Crystal record: HfSn2SiO8 (I-4)

HfSn2SiO8 was modelled from HfZr2TiO8 (I-4; itself made from HfO2 by substitution) by replacing Ti by Si, then replacing Zr by Sn.

PBEsol: plane-wave DFT (Quantum ESPRESSO), gave the structure
HSE06@PBE: hybrid DFT (GPAW), at the PBEsol geometry
PET-OMat-S: machine-learned potential, relaxed for itself
r2SCAN: meta-GGA DFT (VASP), at the PBEsol geometry

Computing times, on virtual CPUs of a shared server
Method | k-points | One run
PBEsol (Quantum ESPRESSO) | 9×9×9 | 3.1 min on 16 CPUs
r2SCAN (VASP) | 9×9×9 | not given
HSE06@PBE (GPAW) | 5×5×5 | not given
PET-OMat-S | n/a | under 1 s on 1 CPU
One run is the wall time to compute the 12-atom cell from scratch, at fixed geometry with those k-points, plus any analysis of its bands, orbitals and charges, which differs between methods.

A machine-learned potential finds that this structure, once disturbed, distorts and gains at least 6 meV per atom.

The crystal is tetragonal, I-4 (No. 82), with a = 4.931 Å, c = 10.391 Å. Its sites are O 8g (0.225, 0.318, 0.1650), 8g (0.317, 0.194, 0.4116); Si 2c (0, 1/2, 1/4); Sn 2a (0, 0, 0), 2d (1/2, 0, 1/4); Hf 2b (0, 0, 1/2). Hf has 8 O at 2.05 to 2.36 Å; Si has 4 O at 1.68 Å; Sn has 8 O at 1.98 to 2.57 Å.

Band gap (eV): PBEsol gives 2.33, HSE06@PBE gives 4.10, r2SCAN gives 2.97
Formation energy (eV/atom): PBEsol gives −2.381
Volume per atom (Å³): PBEsol gives 10.53, PET-OMat-S gives 10.86
Harmonic-mean electron mass (m_e): r2SCAN gives 0.351
Harmonic-mean hole mass (m_e): r2SCAN gives 3.04

In PBEsol the gap is indirect; the valence edge is mainly O p; the conduction edge is mainly Sn s and O s.

At 0 K, PET-OMat-S finds it unstable against strain.